Crystal record: V2WC3 (I4/mmm)

V2WC3 was modelled from Ta2MoC3 (I4/mmm; itself made from TaC by substitution) by replacing Mo by W, then replacing Ta by V.

The geometry is from PBE (GPAW, 550 eV cutoff) under symmetry constraints. Values from the machine-learned potential MACE-MPA-0 follow a separate relaxation.

Computing times, on virtual CPUs of a shared server
Method | k-points | One run
PBE (GPAW) | 11×11×11 | 3 min on 4 CPUs
MACE-MPA-0 | n/a | under 1 s on 1 CPU
One run is the wall time to compute the 6-atom cell from scratch, at fixed geometry with those k-points, plus any analysis of its bands, orbitals and charges, which differs between methods.

The density of states is a broadened average over interpolated bands, and can be 20% or more from the value at the Fermi level itself. The formation energy's elemental references include diamond-cubic C.

Property | PBE | MACE-MPA-0
Formation energy (eV/atom) | −0.271 | −0.268
Volume per atom (Å³) | 9.62 | 9.56
Bulk modulus (GPa) | n/a | 332
Density of states at E_F (states/eV per atom) | 0.53 | n/a

It has no band gap in PBE, and the states at the Fermi level are mainly V d.

At 0 K, MACE-MPA-0 finds no imaginary vibration in a supercell of 24 atoms.

The crystal is tetragonal (I4/mmm). Its primitive cell in POSCAR format:
V2WC3
1.0
0 0 3.016
-3.016 0 0
1.508 -6.3454 1.508
C W V
3 1 2
Direct
0 0 0
0.6685 0.3315 0.6629
0.3315 0.6685 0.3371
0.5 0.5 0
0.8282 0.1718 0.3437
0.1718 0.8282 0.6563